Computed properties of Ti5NbCu6 (Immm)

Ti5NbCu6 was derived from Ti5NbCo6 (Immm) by replacing Co by Ir, then replacing Ir by Cu.

r2SCAN: meta-GGA DFT (our DFT code), gave the structure
HSE06: hybrid DFT (our DFT code), at the r2SCAN geometry
PBEsol: plane-wave DFT (our DFT code), relaxed for itself

Computing times, on virtual CPUs of a shared AMD EPYC server
Method | k-points | One run
r2SCAN (our DFT code) | 7×7×7 | 1.8 min on 1 CPU
r2SCAN (GPAW) | 7×7×7 | not given
PBEsol (our DFT code) | 7×7×7 | 81 s on 1 CPU
r2SCAN+SOC (our DFT code) | 7×7×7 | 1.7 min on 4 CPUs
HSE06 (our DFT code) | 7×7×7 | 71 s on 12 CPUs
One run is the wall time to compute the 12-atom cell from scratch, at fixed geometry with those k-points, plus any analysis of its bands, orbitals and charges, which differs between methods.

A machine-learned potential finds that this structure, once disturbed, distorts and gains at least 17 meV per atom. HSE06 tends to make a metal's bands too wide and its moments too large, so a GGA is often nearer to measurement. The density of states is a broadened average over interpolated bands, and can be 20% or more from the value at the Fermi level itself.

data_Ti5NbCu6
_symmetry_space_group_name_H-M 'Immm'
_symmetry_Int_Tables_number 71
_cell_length_a 4.289
_cell_length_b 6.457
_cell_length_c 12.383
_cell_angle_alpha 90
_cell_angle_beta 90
_cell_angle_gamma 90
loop_
_atom_site_label
_atom_site_fract_x
_atom_site_fract_y
_atom_site_fract_z
Ti1 0 0 0
Ti2 0 0 0.362
Ti3 0.5 0 0.1866
Cu1 0.5 0.1978 0
Cu2 0 0.2141 0.1741
Nb1 0 0.5 0

Formation energy (eV/atom): r2SCAN gives −0.050, PBEsol gives −0.054
Volume per atom (Å³): r2SCAN gives 14.29, PBEsol gives 14.01
Density of states within 0.4 eV of E_F (states/eV per atom): r2SCAN gives 0.95, HSE06 gives 0.70, PBEsol gives 1.00
Highest phonon at Γ (cm⁻¹): PBEsol gives 303

It has no band gap in r2SCAN. It has none in HSE06 either. The machine-learned potential PET-OMAD-S has no result, as it relaxes the crystal to another structure.

At 0 K, PBEsol finds it unstable, with imaginary vibration at the zone centre (down to 29i cm⁻¹).